Relaxed structures: Sn3SeTe2

Films of Sn3SeTe2 with (10-10) faces were cut to different thicknesses. Each has the bulk's composition, and bare surfaces. Indices refer to the conventional cell of the ordered crystal (P-3m1). On the cubic axes of the simpler crystal in which Se and Te aren't told apart, (10-10) is of the type {211}. The in-plane lattice was held at the bulk's, and all atoms relaxed.

The (10-10) surface of Sn3SeTe2 (P-3m1), 7.6 Å film, relaxed in PBEsol (VASP):
12
Lattice="4.3731 0 0 0 10.656 0 0 0 19.3118" pbc="T T F"
Te 0 6.698 6.096
Sn 0 2.073 7.228
Sn 2.187 5.131 7.175
Se 2.187 0.593 8.095
Sn 0 8.716 8.567
Te 0 3.726 9.658
Te 2.187 6.93 9.654
Sn 2.187 1.94 10.744
Se 0 10.063 11.217
Sn 0 5.525 12.137
Sn 2.187 8.583 12.084
Te 2.187 3.958 13.216

The (10-10) surface of Sn3SeTe2 (P-3m1), 11.4 Å film, relaxed in PBEsol (VASP):
18
Lattice="4.3731 0 0 0 10.656 0 0 0 23.0989" pbc="T T F"
Te 0 7.385 6.445
Sn 0 1.61 6.874
Sn 2.187 5.693 7.485
Se 2.187 0.123 7.806
Sn 0 8.944 8.969
Te 0 3.496 9.089
Te 2.187 7.111 10.172
Sn 2.187 1.616 10.332
Se 0 0 11.549
Sn 0 5.328 11.549
Sn 2.187 9.04 12.767
Te 2.187 3.545 12.927
Te 0 7.16 14.01
Sn 0 1.712 14.13
Se 2.187 10.533 15.293
Sn 2.187 4.963 15.614
Sn 0 9.046 16.224
Te 0 3.271 16.654

The (10-10) surface of Sn3SeTe2 (P-3m1), 15.1 Å film, relaxed in PBEsol (VASP):
24
Lattice="4.3731 0 0 0 10.656 0 0 0 26.886" pbc="T T F"
Te 0 7.442 6.444
Sn 0 1.476 6.837
Sn 2.187 5.772 7.532
Se 2.187 0.055 7.831
Te 0 3.492 8.975
Sn 0 8.884 9.013
Te 2.187 7.11 10.245
Sn 2.187 1.728 10.256
Se 0 0.026 11.588
Sn 0 5.206 11.602
Sn 2.187 9.161 12.783
Te 2.187 3.474 12.893
Te 0 7.182 13.993
Sn 0 1.495 14.103
Sn 2.187 5.451 15.284
Se 2.187 10.63 15.298
Te 0 3.546 16.641
Sn 0 8.928 16.631
Sn 2.187 1.772 17.873
Te 2.187 7.164 17.911
Se 0 10.601 19.055
Sn 0 4.884 19.354
Sn 2.187 9.18 20.049
Te 2.187 3.214 20.442
